Relaxed structures: VIr3

In VIr3, a fraction x of the V atoms was replaced by Nb. Every composition used one cell of 8 atoms with 2 of these sites, and the atoms and the lattice relaxed.

VIr3 (P63/mmc), relaxed in r2SCAN (our DFT code):
{"group": "P6_3/mmc", "cell": {"a": 5.425, "c": 4.324}, "sites": [["Ir", "6h", 0.1675, 0.335, 0.75], ["V", "2c", "1/3", "2/3", 0.25]]}

VIr3 (P63/mmc), relaxed in PBEsol (our DFT code):
{"group": "P6_3/mmc", "cell": {"a": 5.402, "c": 4.31}, "sites": [["Ir", "6h", 0.1675, 0.335, 0.75], ["V", "2c", "1/3", "2/3", 0.25]]}

VIr3 (P63/mmc), relaxed in AM05 (VASP):
{"group": "P6_3/mmc", "cell": {"a": 5.393, "c": 4.304}, "sites": [["Ir", "6h", 0.1674, 0.3348, 0.75], ["V", "2c", "1/3", "2/3", 0.25]]}

VIr3 (P63/mmc), relaxed in r2SCAN+SOC (our DFT code):
{"group": "P6_3/mmc", "cell": {"a": 5.424, "c": 4.324}, "sites": [["Ir", "6h", 0.1676, 0.3351, 0.75], ["V", "2c", "1/3", "2/3", 0.25]]}

VIr3 (P63/mmc), relaxed in HSE06 (our DFT code):
{"group": "P6_3/mmc", "cell": {"a": 5.399, "c": 4.297}, "sites": [["Ir", "6h", 0.1674, 0.3347, 0.75], ["V", "2c", "1/3", "2/3", 0.25]]}

NbVIr6 (P-6m2), relaxed in PBEsol (our DFT code):
{"group": "P-6m2", "cell": {"a": 5.464, "c": 4.376}, "sites": [["Ir", "3j", 0.0022, 0.5011, 0], ["Ir", "3k", 0.3393, 0.1696, 0.5], ["Nb", "1a", 0, 0, 0], ["V", "1d", "1/3", "2/3", 0.5]]}

NbVIr6 (P-6m2), relaxed in AM05 (VASP):
{"group": "P-6m2", "cell": {"a": 5.46, "c": 4.372}, "sites": [["Ir", "3j", 0.002, 0.501, 0], ["Ir", "3k", 0.3399, 0.1699, 0.5], ["Nb", "1a", 0, 0, 0], ["V", "1d", "1/3", "2/3", 0.5]]}

NbVIr6 (P-6m2), relaxed in r2SCAN+SOC (our DFT code):
{"group": "P-6m2", "cell": {"a": 5.49, "c": 4.391}, "sites": [["Ir", "3j", 0.0025, 0.5012, 0], ["Ir", "3k", 0.3395, 0.1698, 0.5], ["Nb", "1a", 0, 0, 0], ["V", "1d", "1/3", "2/3", 0.5]]}

NbVIr6 (P-6m2), relaxed in HSE06 (our DFT code):
{"group": "P-6m2", "cell": {"a": 5.464, "c": 4.364}, "sites": [["Ir", "3j", 0.0022, 0.5011, 0], ["Ir", "3k", 0.34, 0.17, 0.5], ["Nb", "1a", 0, 0, 0], ["V", "1d", "1/3", "2/3", 0.5]]}

NbIr3 (P63/mmc), relaxed in AM05 (VASP):
{"group": "P6_3/mmc", "cell": {"a": 5.516, "c": 4.435}, "sites": [["Ir", "6h", 0.1638, 0.3275, 0.75], ["Nb", "2c", "1/3", "2/3", 0.25]]}

NbIr3 (P63/mmc), relaxed in r2SCAN+SOC (our DFT code):
{"group": "P6_3/mmc", "cell": {"a": 5.544, "c": 4.454}, "sites": [["Ir", "6h", 0.164, 0.328, 0.75], ["Nb", "2c", "1/3", "2/3", 0.25]]}
